Relaxed structures: K2SrCd2O4

One point defect at a time was put into K2SrCd2O4: Sr-on-Cd antisite; O interstitial. The perfect cell has 27 atoms. Its lattice was held, and the atoms relaxed.

K2SrCd2O4 (C2/m), relaxed in optB88-vdW (SIESTA):
{"group": "C2/m", "cell": {"a": 12.524, "b": 3.722, "c": 8.942, "beta": 126.59}, "sites": [["Cd", "4i", 0.1242, 0.5, 0.3779], ["K", "4i", 0.1841, 0, 0.7919], ["O", "4i", 0.0693, 0.5, 0.8781], ["O", "4i", 0.2185, 0, 0.3259], ["Sr", "2a", 0, 0, 0]]}

A neutral Sr-on-Cd antisite in K2SrCd2O4 (C2/m), 27-atom cell, relaxed in HSE06 (our DFT code):
27
Lattice="-6.3212 5.6104 -0.001 6.3212 5.6104 0.001 5.509 0 -7.1894" pbc="T T T"
Sr 5.548 3.738 -7.128
Sr -0.773 5.613 -7.129
O 4.003 1.87 -6.311
O 4.003 5.588 -6.307
O 4.003 9.373 -6.307
K 2.051 3.754 -5.792
K 8.372 5.596 -5.791
K 2.076 7.481 -5.617
O 6.477 7.481 -5.019
O 6.458 3.76 -4.795
O 0.137 5.59 -4.796
Cd 5.048 1.87 -4.511
Cd 5.076 5.639 -4.525
Cd 5.076 9.322 -4.525
Sr 0.509 1.87 -2.712
Cd 0.404 5.614 -2.691
Cd 0.404 9.347 -2.691
O -0.968 3.728 -2.392
O 5.353 5.623 -2.391
O -1.012 7.481 -2.406
K 3.411 7.481 -1.463
K 3.488 3.759 -1.405
K -2.833 5.592 -1.406
O 1.484 5.6 -0.919
O 1.484 9.361 -0.919
O 1.564 1.87 -0.671
Sr -0.039 7.481 -0.034

A neutral Sr-on-Cd antisite in K2SrCd2O4 (C2/m), 27-atom cell, relaxed in PBEsol (our DFT code):
27
Lattice="-6.265 5.5685 -0.0097 6.265 5.5685 0.0097 5.45 0 -7.093" pbc="T T T"
Sr 5.486 3.708 -7.033
Sr -0.779 5.573 -7.043
O 3.935 1.856 -6.245
O 3.938 5.551 -6.231
O 3.938 9.299 -6.231
K 2.013 3.731 -5.709
K 8.278 5.55 -5.699
K 2.04 7.425 -5.51
O 6.43 7.425 -4.977
O 0.126 5.547 -4.75
O 6.391 3.734 -4.741
Cd 4.945 1.856 -4.437
Cd 4.993 5.607 -4.448
Cd 4.993 9.242 -4.448
Sr 0.539 1.856 -2.696
Cd 0.443 5.572 -2.672
Cd 0.443 9.278 -2.672
O -1.011 7.425 -2.366
O -0.954 3.687 -2.341
O 5.311 5.594 -2.332
K 3.386 7.425 -1.455
K 3.465 3.732 -1.398
K -2.8 5.549 -1.408
O 1.487 5.559 -0.893
O 1.487 9.29 -0.893
O 1.563 1.856 -0.642
Sr -0.049 7.425 -0.042

A neutral Sr-on-Cd antisite in K2SrCd2O4 (C2/m), 27-atom cell, relaxed in r2SCAN (our DFT code):
27
Lattice="-6.2927 5.5932 -0.0181 6.2927 5.5932 0.0181 5.4647 0 -7.1442" pbc="T T T"
Sr 5.499 3.724 -7.087
Sr -0.793 5.598 -7.105
O 3.942 1.864 -6.278
O 3.949 5.574 -6.265
O 3.949 9.341 -6.265
K 2.007 3.749 -5.766
K 8.3 5.573 -5.748
K 2.04 7.458 -5.554
O 6.431 7.458 -5
O 6.4 3.749 -4.767
O 0.107 5.573 -4.785
Cd 4.962 1.864 -4.464
Cd 5.006 5.63 -4.471
Cd 5.006 9.285 -4.471
Sr 0.56 1.864 -2.721
Cd 0.439 5.6 -2.7
Cd 0.439 9.316 -2.7
O -0.949 3.707 -2.366
O -1.011 7.458 -2.391
O 5.344 5.615 -2.348
K 3.409 7.458 -1.458
K 3.484 3.752 -1.396
K -2.809 5.57 -1.414
O 1.49 5.585 -0.913
O 1.49 9.331 -0.913
O 1.575 1.864 -0.647
Sr -0.051 7.458 -0.042

A neutral Sr-on-Cd antisite in K2SrCd2O4 (C2/m), 27-atom cell, relaxed in optB88-vdW (SIESTA):
27
Lattice="-6.2615 5.5826 -0.0561 6.2615 5.5826 0.0561 5.3942 0 -7.1318" pbc="T T T"
Sr 5.424 3.715 -7.078
Sr -0.837 5.59 -7.134
O 3.845 1.861 -6.278
O 3.855 5.566 -6.267
O 3.855 9.321 -6.267
K 1.952 3.746 -5.758
K 8.214 5.558 -5.702
K 1.979 7.444 -5.562
O 6.376 7.444 -4.992
O 6.349 3.741 -4.764
O 0.087 5.563 -4.82
Cd 4.867 1.861 -4.43
Cd 4.92 5.624 -4.439
Cd 4.92 9.263 -4.439
Sr 0.591 1.861 -2.75
Cd 0.46 5.589 -2.716
Cd 0.46 9.298 -2.716
O -1.032 7.444 -2.377
O -0.954 3.686 -2.348
O 5.308 5.618 -2.292
K 3.394 7.444 -1.454
K 3.466 3.749 -1.392
K -2.796 5.556 -1.448
O 1.512 5.576 -0.894
O 1.512 9.311 -0.894
O 1.586 1.861 -0.65
Sr -0.054 7.444 -0.042

A neutral O interstitial in K2SrCd2O4 (C2/m), 27-atom cell, relaxed in HSE06 (our DFT code):
28
Lattice="-6.3212 5.6104 -0.001 6.3212 5.6104 0.001 5.509 0 -7.1894" pbc="T T T"
O 4.002 1.87 -6.369
O 3.943 5.547 -6.356
O 3.943 9.414 -6.356
K 1.984 3.714 -5.739
K 8.305 5.637 -5.738
K 2.119 7.481 -5.514
O 6.31 7.481 -5.02
O 6.435 3.76 -4.847
O 0.114 5.591 -4.848
Cd 5.015 1.87 -4.55
Cd 5.004 5.549 -4.575
Cd 5.004 9.412 -4.575
Cd 0.104 1.87 -2.885
Cd 0.413 5.607 -2.743
Cd 0.413 9.354 -2.743
O -0.939 7.481 -2.469
O -1.047 3.725 -2.429
O 5.275 5.626 -2.428
O 1.948 1.87 -1.908
K 3.454 3.816 -1.476
K -2.868 5.535 -1.477
K 3.349 7.481 -1.448
O 1.419 5.613 -0.927
O 1.419 9.348 -0.927
O 1.642 1.87 -0.473
Sr -0.124 7.481 -0.08
Sr -0.027 3.755 -0.037
Sr 6.294 5.596 -0.036

A neutral O interstitial in K2SrCd2O4 (C2/m), 27-atom cell, relaxed in PBEsol (our DFT code):
28
Lattice="-6.265 5.5685 -0.0097 6.265 5.5685 0.0097 5.45 0 -7.093" pbc="T T T"
O 3.938 1.856 -6.315
O 3.889 5.499 -6.292
O 3.889 9.351 -6.292
K 1.952 3.684 -5.658
K 8.217 5.596 -5.649
K 2.105 7.425 -5.377
O 6.263 7.425 -4.975
O 6.379 3.727 -4.799
O 0.114 5.554 -4.809
Cd 4.926 1.856 -4.492
Cd 4.917 5.496 -4.504
Cd 4.917 9.354 -4.504
Cd 6.36 7.425 -2.853
Cd 0.439 5.571 -2.723
Cd 0.439 9.278 -2.723
O -1.058 3.709 -2.386
O 5.207 5.571 -2.376
O -0.961 7.425 -2.434
O 1.91 1.856 -1.842
K 3.428 3.784 -1.464
K -2.837 5.497 -1.474
K 3.321 7.425 -1.446
O 1.424 5.576 -0.907
O 1.424 9.273 -0.907
O 1.681 1.856 -0.386
Sr -0.008 3.715 -0.05
Sr -0.134 7.425 -0.086
Sr 6.257 5.566 -0.04

A neutral O interstitial in K2SrCd2O4 (C2/m), 27-atom cell, relaxed in r2SCAN (our DFT code):
28
Lattice="-6.2927 5.5932 -0.0181 6.2927 5.5932 0.0181 5.4647 0 -7.1442" pbc="T T T"
O 3.954 1.864 -6.346
O 3.894 5.522 -6.321
O 3.894 9.394 -6.321
K 1.947 3.695 -5.703
K 8.24 5.627 -5.685
K 2.091 7.458 -5.441
O 6.254 7.458 -4.992
O 6.389 3.743 -4.824
O 0.096 5.579 -4.842
Cd 4.939 1.864 -4.509
Cd 4.929 5.522 -4.526
Cd 4.929 9.393 -4.526
Cd 6.383 7.458 -2.86
Cd 0.441 5.594 -2.749
Cd 0.441 9.322 -2.749
O -0.946 7.458 -2.457
O -1.05 3.726 -2.407
O 5.243 5.596 -2.389
O 1.943 1.864 -1.914
K 3.446 3.802 -1.461
K -2.846 5.52 -1.479
K 3.337 7.458 -1.441
O 1.426 5.602 -0.92
O 1.426 9.313 -0.92
O 1.696 1.864 -0.446
Sr -0.14 7.458 -0.084
Sr -0.01 3.736 -0.046
Sr 6.283 5.587 -0.028

A neutral O interstitial in K2SrCd2O4 (C2/m), 27-atom cell, relaxed in optB88-vdW (SIESTA):
28
Lattice="-6.2615 5.5826 -0.0561 6.2615 5.5826 0.0561 5.3942 0 -7.1318" pbc="T T T"
O 3.853 1.861 -6.332
O 3.783 5.514 -6.309
O 3.783 9.373 -6.309
K 1.885 3.673 -5.674
K 8.147 5.631 -5.618
K 2.009 7.444 -5.497
O 6.179 7.444 -4.983
O 0.071 5.573 -4.876
O 6.333 3.732 -4.82
Cd 4.83 1.861 -4.455
Cd 4.834 5.518 -4.483
Cd 4.834 9.369 -4.483
Cd 0.153 1.861 -2.891
Cd 0.46 5.586 -2.759
Cd 0.46 9.301 -2.759
O -1.046 3.708 -2.383
O -0.962 7.444 -2.432
O 5.215 5.596 -2.327
O 2.078 1.861 -2.041
K -2.831 5.467 -1.496
K 3.431 3.838 -1.44
K 3.326 7.444 -1.439
O 1.442 5.596 -0.889
O 1.442 9.291 -0.889
O 1.671 1.861 -0.552
Sr -0.154 7.444 -0.079
Sr -0.024 3.733 -0.03
Sr 6.237 5.571 0.026
